Relaxed structures: Mg3Zn5S7Se

In Mg3Zn5S7Se, every Mg atom was replaced by Be, Ca or Hg. Each began in the structure of Mg3Zn5S7Se, and the atoms and the lattice relaxed within its symmetry.

Mg3Zn5S7Se (P3m1), relaxed in r2SCAN (our DFT code):
{"group": "P3m1", "cell": {"a": 3.905, "c": 25.57}, "sites": [["Mg", "1b", "1/3", "2/3", 0.2554], ["Mg", "1b", "1/3", "2/3", 0.7454], ["Mg", "1c", "2/3", "1/3", 0.1258], ["S", "1a", 0, 0, 0.4722], ["S", "1b", "1/3", "2/3", 0.0922], ["S", "1b", "1/3", "2/3", 0.3514], ["S", "1b", "1/3", "2/3", 0.592], ["S", "1b", "1/3", "2/3", 0.8415], ["S", "1c", "2/3", "1/3", 0.2215], ["S", "1c", "2/3", "1/3", 0.7122], ["Se", "1a", 0, 0, 0.9665], ["Zn", "1a", 0, 0, 0.3808], ["Zn", "1a", 0, 0, 0.8705], ["Zn", "1b", "1/3", "2/3", 0.0011], ["Zn", "1b", "1/3", "2/3", 0.5006], ["Zn", "1c", "2/3", "1/3", 0.6208]]}

Mg3Zn5S7Se (P3m1), relaxed in r2SCAN+SOC (our DFT code):
{"group": "P3m1", "cell": {"a": 3.905, "c": 25.569}, "sites": [["Mg", "1b", "1/3", "2/3", 0.2554], ["Mg", "1b", "1/3", "2/3", 0.7454], ["Mg", "1c", "2/3", "1/3", 0.1258], ["S", "1a", 0, 0, 0.4722], ["S", "1b", "1/3", "2/3", 0.0922], ["S", "1b", "1/3", "2/3", 0.3514], ["S", "1b", "1/3", "2/3", 0.592], ["S", "1b", "1/3", "2/3", 0.8415], ["S", "1c", "2/3", "1/3", 0.2215], ["S", "1c", "2/3", "1/3", 0.7122], ["Se", "1a", 0, 0, 0.9665], ["Zn", "1a", 0, 0, 0.3808], ["Zn", "1a", 0, 0, 0.8705], ["Zn", "1b", "1/3", "2/3", 0.0011], ["Zn", "1b", "1/3", "2/3", 0.5006], ["Zn", "1c", "2/3", "1/3", 0.6208]]}

Mg3Zn5S7Se (P3m1), relaxed in optB88-vdW (SIESTA):
{"group": "P3m1", "cell": {"a": 3.927, "c": 25.723}, "sites": [["Mg", "1b", "1/3", "2/3", 0.2562], ["Mg", "1b", "1/3", "2/3", 0.7452], ["Mg", "1c", "2/3", "1/3", 0.126], ["S", "1a", 0, 0, 0.4724], ["S", "1b", "1/3", "2/3", 0.0924], ["S", "1b", "1/3", "2/3", 0.3521], ["S", "1b", "1/3", "2/3", 0.5919], ["S", "1b", "1/3", "2/3", 0.8412], ["S", "1c", "2/3", "1/3", 0.222], ["S", "1c", "2/3", "1/3", 0.7118], ["Se", "1a", 0, 0, 0.9659], ["Zn", "1a", 0, 0, 0.3809], ["Zn", "1a", 0, 0, 0.8695], ["Zn", "1b", "1/3", "2/3", 0.0013], ["Zn", "1b", "1/3", "2/3", 0.5006], ["Zn", "1c", "2/3", "1/3", 0.6203]]}

Be3Zn5S7Se (P3m1), relaxed in PBEsol (our DFT code):
{"group": "P3m1", "cell": {"a": 3.674, "c": 24.208}, "sites": [["Be", "1b", "1/3", "2/3", 0.2462], ["Be", "1b", "1/3", "2/3", 0.7493], ["Be", "1c", "2/3", "1/3", 0.1338], ["S", "1a", 0, 0, 0.4624], ["S", "1b", "1/3", "2/3", 0.1077], ["S", "1b", "1/3", "2/3", 0.3321], ["S", "1b", "1/3", "2/3", 0.5927], ["S", "1b", "1/3", "2/3", 0.8352], ["S", "1c", "2/3", "1/3", 0.2206], ["S", "1c", "2/3", "1/3", 0.7239], ["Se", "1a", 0, 0, 0.9699], ["Zn", "1a", 0, 0, 0.3673], ["Zn", "1a", 0, 0, 0.8702], ["Zn", "1b", "1/3", "2/3", 0.0128], ["Zn", "1b", "1/3", "2/3", 0.4977], ["Zn", "1c", "2/3", "1/3", 0.6283]]}

Ca3Zn5S7Se (P3m1), unstable to distortion according to a learned potential, relaxed in PBEsol (our DFT code):
{"group": "P3m1", "cell": {"a": 3.98, "c": 27.078}, "sites": [["Ca", "1b", "1/3", "2/3", 0.2663], ["Ca", "1b", "1/3", "2/3", 0.7445], ["Ca", "1c", "2/3", "1/3", 0.1217], ["S", "1a", 0, 0, 0.4792], ["S", "1b", "1/3", "2/3", 0.0771], ["S", "1b", "1/3", "2/3", 0.3669], ["S", "1b", "1/3", "2/3", 0.5898], ["S", "1b", "1/3", "2/3", 0.8452], ["S", "1c", "2/3", "1/3", 0.2211], ["S", "1c", "2/3", "1/3", 0.7002], ["Se", "1a", 0, 0, 0.9616], ["Zn", "1a", 0, 0, 0.3936], ["Zn", "1a", 0, 0, 0.8717], ["Zn", "1b", "1/3", "2/3", 0.5041], ["Zn", "1b", "1/3", "2/3", 0.9919], ["Zn", "1c", "2/3", "1/3", 0.615]]}

Hg3Zn5S7Se (P3m1), relaxed in r2SCAN (our DFT code):
{"group": "P3m1", "cell": {"a": 3.952, "c": 26.311}, "sites": [["Hg", "1b", "1/3", "2/3", 0.2627], ["Hg", "1b", "1/3", "2/3", 0.7475], ["Hg", "1c", "2/3", "1/3", 0.1254], ["S", "1a", 0, 0, 0.4747], ["S", "1b", "1/3", "2/3", 0.084], ["S", "1b", "1/3", "2/3", 0.3587], ["S", "1b", "1/3", "2/3", 0.5905], ["S", "1b", "1/3", "2/3", 0.8435], ["S", "1c", "2/3", "1/3", 0.2209], ["S", "1c", "2/3", "1/3", 0.7059], ["Se", "1a", 0, 0, 0.9636], ["Zn", "1a", 0, 0, 0.386], ["Zn", "1a", 0, 0, 0.8705], ["Zn", "1b", "1/3", "2/3", 0.5021], ["Zn", "1b", "1/3", "2/3", 0.9964], ["Zn", "1c", "2/3", "1/3", 0.6177]]}

Hg3Zn5S7Se (P3m1), relaxed in PBEsol (our DFT code):
{"group": "P3m1", "cell": {"a": 3.928, "c": 26.081}, "sites": [["Hg", "1b", "1/3", "2/3", 0.2624], ["Hg", "1b", "1/3", "2/3", 0.7474], ["Hg", "1c", "2/3", "1/3", 0.1255], ["S", "1a", 0, 0, 0.4747], ["S", "1b", "1/3", "2/3", 0.0846], ["S", "1b", "1/3", "2/3", 0.3584], ["S", "1b", "1/3", "2/3", 0.5907], ["S", "1b", "1/3", "2/3", 0.8433], ["S", "1c", "2/3", "1/3", 0.221], ["S", "1c", "2/3", "1/3", 0.7063], ["Se", "1a", 0, 0, 0.9638], ["Zn", "1a", 0, 0, 0.3856], ["Zn", "1a", 0, 0, 0.8702], ["Zn", "1b", "1/3", "2/3", 0.5019], ["Zn", "1b", "1/3", "2/3", 0.9967], ["Zn", "1c", "2/3", "1/3", 0.6177]]}

Hg3Zn5S7Se (P3m1), relaxed in r2SCAN+SOC (our DFT code):
{"group": "P3m1", "cell": {"a": 3.949, "c": 26.246}, "sites": [["Hg", "1b", "1/3", "2/3", 0.2622], ["Hg", "1b", "1/3", "2/3", 0.7475], ["Hg", "1c", "2/3", "1/3", 0.1255], ["S", "1a", 0, 0, 0.4744], ["S", "1b", "1/3", "2/3", 0.0846], ["S", "1b", "1/3", "2/3", 0.3581], ["S", "1b", "1/3", "2/3", 0.5906], ["S", "1b", "1/3", "2/3", 0.8433], ["S", "1c", "2/3", "1/3", 0.2209], ["S", "1c", "2/3", "1/3", 0.7064], ["Se", "1a", 0, 0, 0.9638], ["Zn", "1a", 0, 0, 0.3855], ["Zn", "1a", 0, 0, 0.8704], ["Zn", "1b", "1/3", "2/3", 0.5019], ["Zn", "1b", "1/3", "2/3", 0.9967], ["Zn", "1c", "2/3", "1/3", 0.6179]]}

Hg3Zn5S7Se (P3m1), relaxed in optB88-vdW (SIESTA):
{"group": "P3m1", "cell": {"a": 3.959, "c": 26.385}, "sites": [["Hg", "1b", "1/3", "2/3", 0.2627], ["Hg", "1b", "1/3", "2/3", 0.747], ["Hg", "1c", "2/3", "1/3", 0.1258], ["S", "1a", 0, 0, 0.4749], ["S", "1b", "1/3", "2/3", 0.0846], ["S", "1b", "1/3", "2/3", 0.3585], ["S", "1b", "1/3", "2/3", 0.5907], ["S", "1b", "1/3", "2/3", 0.8429], ["S", "1c", "2/3", "1/3", 0.2212], ["S", "1c", "2/3", "1/3", 0.706], ["Se", "1a", 0, 0, 0.9634], ["Zn", "1a", 0, 0, 0.3861], ["Zn", "1a", 0, 0, 0.8699], ["Zn", "1b", "1/3", "2/3", 0.5023], ["Zn", "1b", "1/3", "2/3", 0.9968], ["Zn", "1c", "2/3", "1/3", 0.6173]]}
